Relaxed structures: IrPt2Ni5Si8

One point defect at a time was put into IrPt2Ni5Si8: Pt-on-Ni antisite (site 2 of 5); Pt-on-Ni antisite (site 4 of 5); Pt vacancy (next to 1 Ir, 2 Ni, 1 Pt and 6 Si). The perfect cell has 32 atoms. Its lattice was held, and the atoms relaxed.

IrPt2Ni5Si8 (Pm), relaxed in PBEsol:
{"group": "Pm", "cell": {"a": 7.793, "b": 3.41, "c": 7.795, "beta": 95.03}, "sites": [["Ir", "1b", 0.0988, 0.5, 0.914], ["Ni", "1a", 0.0971, 0, 0.3994], ["Ni", "1a", 0.3998, 0, 0.5956], ["Ni", "1a", 0.5889, 0, 0.8979], ["Ni", "1a", 0.8981, 0, 0.0945], ["Ni", "1b", 0.4102, 0.5, 0.0951], ["Pt", "1b", 0.5895, 0.5, 0.4036], ["Pt", "1b", 0.9098, 0.5, 0.5928], ["Si", "1a", 0.1346, 0, 0.7003], ["Si", "1a", 0.202, 0, 0.1246], ["Si", "1a", 0.6206, 0, 0.1872], ["Si", "1a", 0.6929, 0, 0.6313], ["Si", "1b", 0.2885, 0.5, 0.3843], ["Si", "1b", 0.3863, 0.5, 0.7992], ["Si", "1b", 0.7911, 0.5, 0.8937], ["Si", "1b", 0.8918, 0.5, 0.2864]]}

A neutral Pt-on-Ni antisite (site 2 of 5) in IrPt2Ni5Si8 (Pm), 32-atom cell, relaxed in PBEsol:
32
Lattice="6.8208 0 0 0 -0.6779 -7.763 -3.4104 7.7952 0.0056" pbc="T T T"
Pt 0.017 3.998 -7.065
Pt 3.393 3.998 -7.065
Ni 1.705 0.098 -6.988
Ni 5.116 0.151 -6.964
Si 0.01 1.622 -6.926
Si 3.401 1.622 -6.926
Si 0.02 6.44 -6.134
Si 3.39 6.44 -6.134
Si -1.705 4.456 -5.456
Si 1.705 4.465 -5.372
Si 1.705 1.021 -4.832
Si 5.116 1.064 -4.828
Pt 0.04 2.724 -4.593
Pt 3.371 2.724 -4.593
Ni -1.705 6.617 -4.599
Ni 1.705 6.622 -4.57
Ni -0.006 0.471 -3.187
Ni 3.416 0.471 -3.187
Ni 1.705 4.338 -3.104
Pt -1.705 4.407 -3.088
Si 0.082 6.014 -2.982
Si 3.328 6.014 -2.982
Si 0.03 2.735 -2.231
Si 3.381 2.735 -2.231
Si 1.705 0.737 -1.552
Si 5.116 0.912 -1.581
Si 1.705 5.282 -1.05
Si -1.705 5.494 -0.93
Ir 0.114 7.067 -0.753
Ir 3.297 7.067 -0.753
Ni 1.705 3.003 -0.736
Ni 5.116 3.067 -0.727

A neutral Pt-on-Ni antisite (site 4 of 5) in IrPt2Ni5Si8 (Pm), 32-atom cell, relaxed in PBEsol:
32
Lattice="6.8208 0 0 0 -0.6779 -7.763 -3.4104 7.7952 0.0056" pbc="T T T"
Pt 0.027 4.002 -7.065
Pt 3.384 4.002 -7.065
Ni 1.705 0.144 -6.993
Ni 5.116 0.142 -6.995
Si 0.001 1.629 -6.937
Si 3.41 1.629 -6.937
Si 0.083 6.417 -6.18
Si 3.327 6.417 -6.18
Si -1.705 4.354 -5.418
Si 1.705 4.452 -5.345
Si 1.705 1.14 -4.855
Si 5.116 1.03 -4.817
Pt -0.016 2.756 -4.566
Pt 3.426 2.756 -4.566
Pt -1.705 6.613 -4.576
Ni 1.705 6.6 -4.545
Ni -0.021 0.478 -3.168
Ni 3.431 0.478 -3.168
Ni -1.705 4.338 -3.085
Ni 1.705 4.363 -3.083
Si 0.035 5.952 -2.942
Si 3.375 5.952 -2.942
Si -0.005 2.795 -2.229
Si 3.415 2.795 -2.229
Si 5.116 0.817 -1.567
Si 1.705 0.874 -1.582
Si -1.705 5.332 -1.03
Si 1.705 5.396 -1.025
Ni 1.705 3.057 -0.752
Ir -0.049 7.061 -0.767
Ir 3.46 7.061 -0.767
Ni 5.116 3.048 -0.742

A neutral Pt vacancy (next to 1 Ir, 2 Ni, 1 Pt and 6 Si) in IrPt2Ni5Si8 (Pm), 32-atom cell, relaxed in PBEsol:
31
Lattice="6.8208 0 0 0 -0.6779 -7.763 -3.4104 7.7952 0.0056" pbc="T T T"
Ni 1.685 0.158 -6.997
Ni 5.136 0.158 -6.997
Si 0 1.826 -6.965
Pt 3.41 4.031 -7.028
Si 3.41 1.639 -6.911
Si 0 6.317 -6.167
Si 3.41 6.491 -6.134
Si -1.634 4.429 -5.396
Si 1.634 4.429 -5.396
Si 1.701 1.037 -4.838
Si 5.12 1.037 -4.838
Pt 0 2.778 -4.657
Pt 3.41 2.745 -4.573
Ni -1.69 6.598 -4.559
Ni 1.69 6.598 -4.559
Ni 3.41 0.445 -3.201
Ni 0 0.483 -3.173
Ni -1.694 4.355 -3.083
Ni 1.694 4.355 -3.083
Si 0 5.959 -2.957
Si 3.41 5.951 -2.988
Si 3.41 2.753 -2.252
Si 0 2.819 -2.233
Si 1.71 0.821 -1.583
Si 5.11 0.821 -1.583
Si -1.675 5.343 -0.949
Si 1.675 5.343 -0.949
Ni 1.728 3.042 -0.751
Ni 5.092 3.042 -0.751
Ir 3.41 7.057 -0.779
Ir 0 7.013 -0.732
